Relaxed structures: GaAlS3

In GaAlS3, one S atom in 18 (next to 3 Al and 1 Ga) was replaced by Se or Br. All runs used one cell of 30 atoms, in which the atoms and the lattice relaxed.

Se substituting for S (next to 3 Al and 1 Ga) in GaAlS3 (P-1), 1 in 18, relaxed in PBE (VASP) (doubtful: the cells may differ in a second way, such as a distortion that only some of them made, so their differences needn't come from the stated change):
30
Lattice="1.6691 3.6474 -6.8596 -7.7958 -1.8235 -0.0952 -1.6693 7.2943 6.8593" pbc="T T T"
Ga 0.068 3.634 -5.548
Al -4.198 3.654 -4.705
Se -1.739 3.651 -3.883
S -4.377 1.82 -3.013
S -4.372 5.478 -3.007
Al -1.995 1.795 -2.124
Al -1.997 5.505 -2.101
S 0.432 1.814 -1.919
S 0.432 5.485 -1.917
Ga -6.153 1.826 -1.4
Ga -6.136 5.474 -1.386
S -2.581 -0.022 -0.754
S -2.582 3.645 -0.723
S -2.588 7.318 -0.724
S -5.269 1.83 0.711
S -5.242 5.465 0.722
S -5.276 9.118 0.714
Ga -1.713 3.662 1.4
Ga -1.692 7.294 1.396
S -8.14 0.025 1.462
S -8.149 3.648 1.481
S -8.11 7.268 1.471
Al -5.822 3.646 2.174
Al -5.802 7.29 2.174
S -3.441 3.654 3.01
S -3.432 7.286 2.996
S -6.034 5.468 3.841
Al -3.654 5.465 4.678
S -1.236 5.467 4.942
Ga -7.809 5.466 5.458

Br substituting for S (next to 3 Al and 1 Ga) in GaAlS3 (P-1), 1 in 18, spin-polarized, relaxed in PBE (VASP) (doubtful: the cells may differ in a second way, such as a distortion that only some of them made, so their differences needn't come from the stated change):
30
Lattice="1.7097 3.6333 -6.9353 -7.806 -1.814 -0.0513 -1.7143 7.2706 6.9364" pbc="T T T"
Ga 1.152 3.612 -6.513
S 1.135 5.373 -4.918
Al -4.366 3.7 -4.747
Br -1.681 3.622 -3.952
S -4.415 1.819 -3.048
S -4.381 5.467 -3.036
Al -2.122 1.734 -2.208
Al -2.043 5.509 -2.128
S 0.328 1.766 -1.61
S 0.322 5.457 -1.588
S 0.367 9.135 -1.605
Ga -6.154 1.809 -1.406
Ga -6.13 5.451 -1.42
S -2.567 -0.057 -0.782
S -2.541 3.616 -0.753
S -2.563 7.342 -0.755
S -5.297 1.787 0.743
S -5.239 5.442 0.695
S -5.44 9.129 0.751
Ga -1.691 3.614 1.378
Ga -1.66 7.323 1.361
S -8.28 3.645 1.902
S -8.265 7.322 1.961
Al -5.846 3.627 2.113
Al -5.886 7.224 2.129
S -3.466 3.62 3.017
S -3.476 7.301 2.951
S -6.033 5.436 3.803
Al -3.705 5.49 4.611
Ga -7.703 5.479 5.417
